Relaxed structures: CoNi6Sb

In CoNi6Sb, a fraction x of the Ni atoms was replaced by Pd. Every composition used one cell of 16 atoms with 12 of these sites, and the atoms and the lattice relaxed.

CoNi5PdSb (I212121), spin-polarized, relaxed in PBEsol (VASP):
{"group": "I2_12_12_1", "cell": {"a": 5.169, "b": 5.204, "c": 14.351}, "sites": [["Co", "4b", 0.25, 0.4793, 0], ["Ni", "4a", 0.2461, 0, 0.25], ["Ni", "4b", 0.25, 0.0196, 0], ["Ni", "4c", 0, 0.25, 0.1186], ["Ni", "4c", 0, 0.25, 0.3897], ["Ni", "4c", 0, 0.25, 0.8801], ["Pd", "4c", 0, 0.25, 0.6155], ["Sb", "4a", 0.2402, 0.5, 0.25]]}

CoNi2Pd4Sb (P4/mmm), spin-polarized, relaxed in r2SCAN (VASP):
{"group": "P4/mmm", "cell": {"a": 3.895, "c": 7.463}, "sites": [["Co", "1a", 0, 0, 0], ["Ni", "1c", 0.5, 0.5, 0], ["Ni", "1d", 0.5, 0.5, 0.5], ["Pd", "4i", 0, 0.5, 0.2372], ["Sb", "1b", 0, 0, 0.5]]}

CoNi2Pd4Sb (P4/mmm), spin-polarized, relaxed in PBEsol (VASP):
{"group": "P4/mmm", "cell": {"a": 3.854, "c": 7.397}, "sites": [["Co", "1a", 0, 0, 0], ["Ni", "1c", 0.5, 0.5, 0], ["Ni", "1d", 0.5, 0.5, 0.5], ["Pd", "4i", 0, 0.5, 0.2357], ["Sb", "1b", 0, 0, 0.5]]}

Co2NiPd11Sb2 (I4/mmm), spin-polarized, relaxed in PBEsol (VASP):
{"group": "I4/mmm", "cell": {"a": 5.539, "c": 15.183}, "sites": [["Co", "4c", 0, 0.5, 0], ["Ni", "2a", 0, 0, 0], ["Pd", "2b", 0, 0, 0.5], ["Pd", "4e", 0, 0, 0.2516], ["Pd", "16m", 0.2462, 0.2462, 0.1162], ["Sb", "4d", 0, 0.5, 0.25]]}

CoPd6Sb (P4/mmm), spin-polarized, relaxed in r2SCAN (VASP):
{"group": "P4/mmm", "cell": {"a": 3.952, "c": 7.796}, "sites": [["Co", "1a", 0, 0, 0], ["Pd", "1c", 0.5, 0.5, 0], ["Pd", "1d", 0.5, 0.5, 0.5], ["Pd", "4i", 0, 0.5, 0.2381], ["Sb", "1b", 0, 0, 0.5]]}

CoPd6Sb (P4/mmm), spin-polarized, relaxed in PBEsol (VASP):
{"group": "P4/mmm", "cell": {"a": 3.912, "c": 7.739}, "sites": [["Co", "1a", 0, 0, 0], ["Pd", "1c", 0.5, 0.5, 0], ["Pd", "1d", 0.5, 0.5, 0.5], ["Pd", "4i", 0, 0.5, 0.2385], ["Sb", "1b", 0, 0, 0.5]]}
